Ni2W3 (Immm)

Ni2W3 was derived from Ti2W3 (C2/m; itself made from W by substitution) by replacing Ti by Ni.

How was it computed?
Structure relaxed by PBEsol in the program VASP. Relaxed separately: the machine-learned potential PET-OMat-S.

Computing times, on virtual CPUs of a shared server
Method | k-points | One run
PBEsol (VASP) | 9×9×14 | 3.4 min on 2 CPUs
PET-OMat-S | n/a | under 1 s on 1 CPU
One run is the wall time to compute the 5-atom cell from scratch, at fixed geometry with those k-points, plus any analysis of its bands, orbitals and charges, which differs between methods.

The cell's proportions changed by 43% as it relaxed. The density of states is a broadened average over interpolated bands, and can be 20% or more from the value at the Fermi level itself. The properties listed below are for a state with no moment on Ni.

What does the calculation predict?
Method | Formation energy (eV/atom) | Volume per atom (Å³) | Bulk modulus (GPa) | Density of states at E_F (states/eV per atom)
PBEsol | 0.139 | 13.67 | n/a | 0.70
PET-OMat-S | 0.145 | 14.11 | 241 | n/a

It has no band gap in PBEsol, and the states at the Fermi level are mainly W d and Ni d. The force field EAM has no result, as it relaxes the crystal to another structure.

What is known of its stability?
At 0 K, PET-OMat-S finds no imaginary vibration in a supercell of 80 atoms. In PBEsol it is unstable against its elements.

Where are the atoms?
The crystal is orthorhombic (Immm). Its primitive cell in POSCAR format:
Ni2W3
1.0
6.8303 -1.9135 1.1284
6.8303 1.9135 1.1284
0.0712 0 2.6262
Ni W
2 3
Direct
0.5935 0.5935 0.4065
0.4065 0.4065 0.5935
0 0 0
0.1942 0.1942 0.8058
0.8058 0.8058 0.1942